Relaxed structures: LiZnNbO4

One point defect at a time was put into LiZnNbO4: Zn vacancy; Li-on-Nb antisite; O interstitial. The perfect cell has 28 atoms. Its lattice was held, and the atoms relaxed.

A neutral Zn vacancy in LiZnNbO4 (P4122), 28-atom cell, spin-polarized, relaxed in PBEsol (VASP):
{"group": "C2", "cell": {"a": 8.575, "b": 8.575, "c": 8.348, "beta": 90.0}, "sites": [["Li", "4c", 0.1032, 0.8924, 0.6287], ["Li", "4c", 0.1055, 0.1003, 0.8779], ["Nb", "4c", 0.1371, 0.3548, 0.1376], ["Nb", "4c", 0.1537, 0.6411, 0.3837], ["O", "4c", 0.1038, 0.3819, 0.892], ["O", "4c", 0.1099, 0.6293, 0.6127], ["O", "4c", 0.1198, 0.6089, 0.1396], ["O", "4c", 0.1233, 0.1369, 0.1228], ["O", "4c", 0.1239, 0.8603, 0.3691], ["O", "4c", 0.1336, 0.4009, 0.3566], ["O", "4c", 0.1397, 0.1183, 0.641], ["O", "4c", 0.1442, 0.8754, 0.8841], ["Zn", "2a", 0, 0.7441, 0], ["Zn", "4c", 0.2424, 0.4985, 0.7493]]}

A neutral Li-on-Nb antisite in LiZnNbO4 (P4122), 28-atom cell, spin-polarized, relaxed in PBEsol (VASP):
28
Lattice="6.0635 0 0 0 6.0635 0 0 0 8.3476" pbc="T T T"
Nb 3.016 4.706 0.015
Li 6.048 4.732 0.015
O 1.605 3.088 0.148
O 4.448 5.913 0.072
Zn 4.457 1.533 1.105
Li 1.401 0.04 2.026
O 2.88 4.41 1.964
O 0.036 1.559 2.143
O 2.792 1.591 2.065
O 0.087 4.475 2.095
Nb 1.286 2.979 2.192
Zn 4.472 4.514 3.104
O 4.129 0.083 4.052
O 1.505 2.992 4.067
Li 6.048 1.498 4.188
Li 3.016 1.691 4.188
O 1.903 0.083 4.325
O 4.528 2.992 4.31
Zn 1.561 4.514 5.273
O 5.996 1.559 6.233
Nb 4.746 2.979 6.185
O 3.24 1.591 6.312
O 5.946 4.475 6.282
Li 4.631 0.04 6.351
O 3.153 4.41 6.413
Zn 1.576 1.533 7.272
O 4.428 3.088 8.229
O 1.585 5.913 8.304

A neutral O interstitial in LiZnNbO4 (P4122), 28-atom cell, relaxed in PBEsol (VASP):
29
Lattice="6.0635 0 0 0 6.0635 0 0 0 8.3476" pbc="T T T"
O 1.67 3.163 0.058
Zn 4.333 1.576 0.878
O 0.388 1.346 1.39
O 2.877 4.433 1.915
Nb 1.295 3.031 2.04
O 0.129 4.505 2.016
Li 1.485 5.957 2.102
O 2.893 1.595 2.186
O 5.687 1.938 2.532
Zn 4.514 4.498 3.034
O 1.648 2.936 3.982
O 1.597 0.109 4.148
O 4.435 0.064 4.133
Nb 3.047 1.313 4.14
Li 0.013 1.178 4.289
O 4.396 2.97 4.28
Zn 1.591 4.503 5.154
O 3.149 1.621 6.088
Li 4.696 0.008 6.243
O 5.947 1.592 6.223
Nb 4.781 3.066 6.194
O 5.985 4.486 6.177
O 3.165 4.447 6.322
Zn 1.544 1.594 7.237
O 4.479 3.17 8.154
O 1.63 5.953 8.172
Nb 3.017 4.736 8.269
Li 0.002 4.81 8.317
O 4.458 5.944 8.319
